Crystal record: Sc8C2N2SeS3 (C2/m)

Sc8C2N2SeS3 was modelled from Sc4CNSe2 (P2/m) by replacing 75% of the Se by S in an ordered pattern.

We optimised the atoms and lattice with plane-wave r2SCAN in VASP, keeping the symmetry. For comparison we relaxed it with PBEsol (Quantum ESPRESSO) and the machine-learned potential PET-OMAD-S.

Computing times, on virtual CPUs of a shared Intel Xeon server
Method | k-points | One run
r2SCAN (VASP) | 5×5×5 | not given
r2SCAN (GPAW) | 5×5×5 | 1.7 h on 8 CPUs
PBEsol (Quantum ESPRESSO) | 5×5×5 | not given
PET-OMAD-S | n/a | under 1 s on 1 CPU
One run is the wall time to compute the 16-atom cell from scratch, at fixed geometry with those k-points, plus any analysis of its bands, orbitals and charges, which differs between methods.

The formation energy's elemental references include diamond-cubic C and the S8 molecule. The density of states is a broadened average over interpolated bands, and can be 20% or more from the value at the Fermi level itself.

The crystal is monoclinic (C2/m). Its primitive cell in extended XYZ format, in Å:
16
Lattice="-5.9431 3.4341 -0.0012 -5.9431 -3.4341 -0.0012 3.9631 0 5.9204" pbc="T T T"
C 0 0 0
C -5.943 0 -0.001
N -2.972 -1.717 -0.001
N -2.972 1.717 -0.001
Sc -0.009 0 4.707
Sc -5.97 0 4.721
Sc -7.914 0 1.211
Sc -1.953 0 1.197
Sc -4.967 -1.734 1.211
Sc -4.967 1.734 1.211
Sc -2.957 -1.734 4.707
Sc -2.957 1.734 4.707
S -0.99 1.717 2.96
S -0.99 -1.717 2.96
S 1.982 0 2.96
Se -3.962 0 2.959

Method | Formation energy (eV/atom) | Volume per atom (Å³) | Bulk modulus (GPa) | Density of states within 0.4 eV of E_F (states/eV per atom)
r2SCAN | −1.831 | 15.10 | n/a | 0.26
PBEsol | −1.700 | 14.55 | n/a | 0.25
PET-OMAD-S | −1.700 | 14.57 | 132 | n/a

It has no band gap in r2SCAN, and the states at the Fermi level are mainly Sc d.

At 0 K, PET-OMAD-S finds no imaginary vibration in a supercell of 64 atoms. Its r2SCAN energy of mixing from Sc4CNSe2 and Sc4CNS2 in the P2/m structure is +7 meV/atom.